Relaxed structures: InGaTe2

In InGaTe2, one In atom in 7 was replaced by Ni, Zn or Pb. All runs used one cell of 28 atoms, in which the atoms and the lattice relaxed.

InGaTe2 (R-3m), relaxed in PBEsol (Quantum ESPRESSO):
{"group": "R-3m", "cell": {"a": 4.239, "c": 20.537}, "sites": [["Ga", "3a", 0, 0, 0], ["In", "3b", 0, 0, 0.5], ["Te", "6c", 0, 0, 0.2541]]}

Ni substituting for In in InGaTe2 (R-3m), 1 in 7, relaxed in PBEsol (Quantum ESPRESSO):
{"group": "R-3", "cell": {"a": 11.066, "c": 20.401}, "sites": [["Ga", "3b", 0, 0, 0.5], ["Ga", "18f", 0.031, 0.7906, 0.1716], ["In", "18f", 0.0544, 0.8122, 0.6673], ["Ni", "3a", 0, 0, 0], ["Te", "6c", 0, 0, 0.2463], ["Te", "18f", 0.0373, 0.8271, 0.9188], ["Te", "18f", 0.0529, 0.8121, 0.421]]}

Zn substituting for In in InGaTe2 (R-3m), 1 in 7, relaxed in PBEsol (Quantum ESPRESSO):
{"group": "R-3", "cell": {"a": 11.145, "c": 20.4}, "sites": [["Ga", "3a", 0, 0, 0], ["Ga", "18f", 0.0406, 0.239, 0.6686], ["In", "18f", 0.0511, 0.2404, 0.1667], ["Te", "6c", 0, 0, 0.2535], ["Te", "18f", 0.0431, 0.2263, 0.4149], ["Te", "18f", 0.0501, 0.2398, 0.9211], ["Zn", "3b", 0, 0, 0.5]]}

Pb substituting for In in InGaTe2 (R-3m), 1 in 7, relaxed in PBEsol (Quantum ESPRESSO):
{"group": "R-3", "cell": {"a": 11.252, "c": 20.643}, "sites": [["Ga", "3b", 0, 0, 0.5], ["Ga", "18f", 0.0509, 0.8142, 0.1655], ["In", "18f", 0.0459, 0.8085, 0.6664], ["Pb", "3a", 0, 0, 0], ["Te", "6c", 0, 0, 0.2456], ["Te", "18f", 0.0448, 0.8082, 0.4205], ["Te", "18f", 0.051, 0.8051, 0.911]]}
